Relaxed structures: CaAg2GeSi

In CaAg2GeSi, every Ag atom was replaced by Cu, Pd or Cd. Each began in the structure of CaAg2GeSi, and the atoms and the lattice relaxed within its symmetry.

CaAg2GeSi (I4mm), relaxed in BLYP (VASP):
{"group": "I4mm", "cell": {"a": 4.438, "c": 10.949}, "sites": [["Ag", "4b", 0, 0.5, 0.2561], ["Ca", "2a", 0, 0, 0], ["Ge", "2a", 0, 0, 0.6055], ["Si", "2a", 0, 0, 0.3875]]}

CaAg2GeSi (I4mm), relaxed in r2SCAN+D3(BJ)-ATM (our DFT code):
{"group": "I4mm", "cell": {"a": 4.258, "c": 10.699}, "sites": [["Ag", "4b", 0, 0.5, 0.255], ["Ca", "2a", 0, 0, 0.0005], ["Ge", "2a", 0, 0, 0.6059], ["Si", "2a", 0, 0, 0.3888]]}

CaAg2GeSi (I4mm), relaxed in LDA (SIESTA):
{"group": "I4mm", "cell": {"a": 4.206, "c": 10.505}, "sites": [["Ag", "4b", 0, 0.5, 0.2551], ["Ca", "2a", 0, 0, 0.0007], ["Ge", "2a", 0, 0, 0.6077], ["Si", "2a", 0, 0, 0.3868]]}

CaCu2GeSi (I4mm), relaxed in PBEsol (our DFT code):
{"group": "I4mm", "cell": {"a": 4.049, "c": 9.945}, "sites": [["Ca", "2a", 0, 0, 0.0002], ["Cu", "4b", 0, 0.5, 0.2548], ["Ge", "2a", 0, 0, 0.6197], ["Si", "2a", 0, 0, 0.3759]]}

CaCu2GeSi (I4mm), relaxed in BLYP (VASP):
{"group": "I4mm", "cell": {"a": 4.205, "c": 10.232}, "sites": [["Ca", "2a", 0, 0, 0.9998], ["Cu", "4b", 0, 0.5, 0.2559], ["Ge", "2a", 0, 0, 0.6183], ["Si", "2a", 0, 0, 0.3755]]}

CaCu2GeSi (I4mm), relaxed in r2SCAN+D3(BJ)-ATM (our DFT code):
{"group": "I4mm", "cell": {"a": 4.056, "c": 9.963}, "sites": [["Ca", "2a", 0, 0, 0.0004], ["Cu", "4b", 0, 0.5, 0.2548], ["Ge", "2a", 0, 0, 0.619], ["Si", "2a", 0, 0, 0.3763]]}

CaCu2GeSi (I4mm), relaxed in LDA (SIESTA):
{"group": "I4mm", "cell": {"a": 3.998, "c": 9.877}, "sites": [["Ca", "2a", 0, 0, 0.0005], ["Cu", "4b", 0, 0.5, 0.2551], ["Ge", "2a", 0, 0, 0.6186], ["Si", "2a", 0, 0, 0.376]]}

CaPd2GeSi (I4mm), relaxed in BLYP (VASP):
{"group": "I4mm", "cell": {"a": 4.417, "c": 10.044}, "sites": [["Ca", "2a", 0, 0, 0.0006], ["Ge", "2a", 0, 0, 0.6204], ["Pd", "4b", 0, 0.5, 0.257], ["Si", "2a", 0, 0, 0.3702]]}

CaPd2GeSi (I4mm), relaxed in r2SCAN+D3(BJ)-ATM (our DFT code):
{"group": "I4mm", "cell": {"a": 4.212, "c": 10.019}, "sites": [["Ca", "2a", 0, 0, 0.001], ["Ge", "2a", 0, 0, 0.6171], ["Pd", "4b", 0, 0.5, 0.2559], ["Si", "2a", 0, 0, 0.3753]]}

CaPd2GeSi (I4mm), relaxed in LDA (SIESTA):
{"group": "I4mm", "cell": {"a": 4.173, "c": 9.932}, "sites": [["Ca", "2a", 0, 0, 0.0006], ["Ge", "2a", 0, 0, 0.6171], ["Pd", "4b", 0, 0.5, 0.2561], ["Si", "2a", 0, 0, 0.3755]]}

CaCd2GeSi (I4mm), relaxed in PBEsol (our DFT code):
{"group": "I4mm", "cell": {"a": 4.337, "c": 11.493}, "sites": [["Ca", "2a", 0, 0, 0.0008], ["Cd", "4b", 0, 0.5, 0.2538], ["Ge", "2a", 0, 0, 0.6031], ["Si", "2a", 0, 0, 0.3938]]}

CaCd2GeSi (I4mm), relaxed in BLYP (VASP):
{"group": "I4mm", "cell": {"a": 4.506, "c": 12.103}, "sites": [["Ca", "2a", 0, 0, 0.0013], ["Cd", "4b", 0, 0.5, 0.2541], ["Ge", "2a", 0, 0, 0.6001], ["Si", "2a", 0, 0, 0.3958]]}

CaCd2GeSi (I4mm), relaxed in r2SCAN+D3(BJ)-ATM (our DFT code):
{"group": "I4mm", "cell": {"a": 4.386, "c": 11.359}, "sites": [["Ca", "2a", 0, 0, 0.0018], ["Cd", "4b", 0, 0.5, 0.2535], ["Ge", "2a", 0, 0, 0.6036], ["Si", "2a", 0, 0, 0.3928]]}

CaCd2GeSi (I4mm), relaxed in LDA (SIESTA):
{"group": "I4mm", "cell": {"a": 4.291, "c": 11.262}, "sites": [["Ca", "2a", 0, 0, 0.0011], ["Cd", "4b", 0, 0.5, 0.2541], ["Ge", "2a", 0, 0, 0.6037], ["Si", "2a", 0, 0, 0.3922]]}

CaCd2GeSi (I4mm), held on the lattice of CaAg2GeSi, relaxed in r2SCAN (our DFT code):
{"group": "I4mm", "cell": {"a": 4.282, "c": 10.734}, "sites": [["Ca", "2a", 0, 0, 0.0019], ["Cd", "4b", 0, 0.5, 0.2535], ["Ge", "2a", 0, 0, 0.605], ["Si", "2a", 0, 0, 0.3914]]}

CaCd2GeSi (I4mm), held on the lattice of CaAg2GeSi, relaxed in PBEsol (our DFT code):
{"group": "I4mm", "cell": {"a": 4.252, "c": 10.594}, "sites": [["Ca", "2a", 0, 0, 0.0016], ["Cd", "4b", 0, 0.5, 0.2536], ["Ge", "2a", 0, 0, 0.6058], ["Si", "2a", 0, 0, 0.3908]]}

CaCd2GeSi (I4mm), held on the lattice of CaAg2GeSi, relaxed in BLYP (VASP):
{"group": "I4mm", "cell": {"a": 4.437, "c": 10.951}, "sites": [["Ca", "2a", 0, 0, 0.0025], ["Cd", "4b", 0, 0.5, 0.2538], ["Ge", "2a", 0, 0, 0.6048], ["Si", "2a", 0, 0, 0.3904]]}

CaCd2GeSi (I4mm), held on the lattice of CaAg2GeSi, relaxed in r2SCAN+D3(BJ)-ATM (our DFT code):
{"group": "I4mm", "cell": {"a": 4.258, "c": 10.699}, "sites": [["Ca", "2a", 0, 0, 0.0018], ["Cd", "4b", 0, 0.5, 0.2535], ["Ge", "2a", 0, 0, 0.6049], ["Si", "2a", 0, 0, 0.3916]]}

CaCd2GeSi (I4mm), held on the lattice of CaAg2GeSi, relaxed in LDA (SIESTA):
{"group": "I4mm", "cell": {"a": 4.206, "c": 10.506}, "sites": [["Ca", "2a", 0, 0, 0.0018], ["Cd", "4b", 0, 0.5, 0.2539], ["Ge", "2a", 0, 0, 0.6056], ["Si", "2a", 0, 0, 0.3901]]}
